Crystal record: NbV (P4/nmm)

This crystal was derived from V (Im-3m) by making a 2 + 2 superlattice of V and Nb (001) planes.

Structure relaxed by PBEsol in the program VASP. Relaxed separately: the machine-learned potential MACE-MPA-0.

Computing times, on virtual CPUs of a shared server
Method | k-points | One run
PBEsol (VASP) | 12×12×6 | 70 s on 1 CPU
MACE-MPA-0 | n/a | under 1 s on 1 CPU
One run is the wall time to compute the 4-atom cell from scratch, at fixed geometry with those k-points, plus any analysis of its bands, orbitals and charges, which differs between methods.

The plasma energy is the unscreened one, from the bands' slopes on the Fermi surface, which was sampled on a fine grid of its own, and not on the k-mesh. It is not the plasmon's energy, which is shifted by transitions between bands. Among metals that have been measured, Drude fits to optical data mostly come within 10% of such values for simple and noble metals. They are up to about 40% lower for transition metals and their compounds, and lower still for strongly correlated ones. The mean over directions is a root mean square. The product ρλ of resistivity and mean free path follows from the Fermi surface alone, which was sampled on a fine grid of its own, and not on the k-mesh. It assumes one mean free path λ for all electrons, and gives neither ρ nor λ by itself. The smaller it is, the less resistivity a thin film's or wire's surfaces add. As a guide to real films it is rough: among metals that have been measured, fits to resistivity against thickness match it for some, and are larger for most, at times tenfold. The mean over directions is a harmonic one.

The crystal is tetragonal (P4/nmm). Its primitive cell in POSCAR format:
NbV
1.0
3.1198 0 0
0 3.1198 0
0 0 6.2599
Nb V
2 2
Direct
0 0 0.9868
0.5 0.5 0.2632
0 0 0.5121
0.5 0.5 0.7379

Property | Method and value
Formation energy (eV/atom) | PBEsol gives 0.049, MACE-MPA-0 gives 0.045
Volume per atom (Å³) | PBEsol gives 15.23, MACE-MPA-0 gives 15.75
Drude plasma energy (mean over directions), in eV | PBEsol gives 7.31
Resistivity times mean free path, ρλ (mean over directions), in 10⁻¹⁶ Ω m² | PBEsol gives 4.46

It has no band gap in PBEsol, and the states at the Fermi level are mainly V d and Nb d.

A sample of this composition has been made, with a cell that fits Im-3m (Feng et al., 2022).

At 0 K, PBEsol finds no imaginary vibration at the zone centre, though MACE-MPA-0 finds almost no stiffness against one strain. In PBEsol it is unstable against its elements.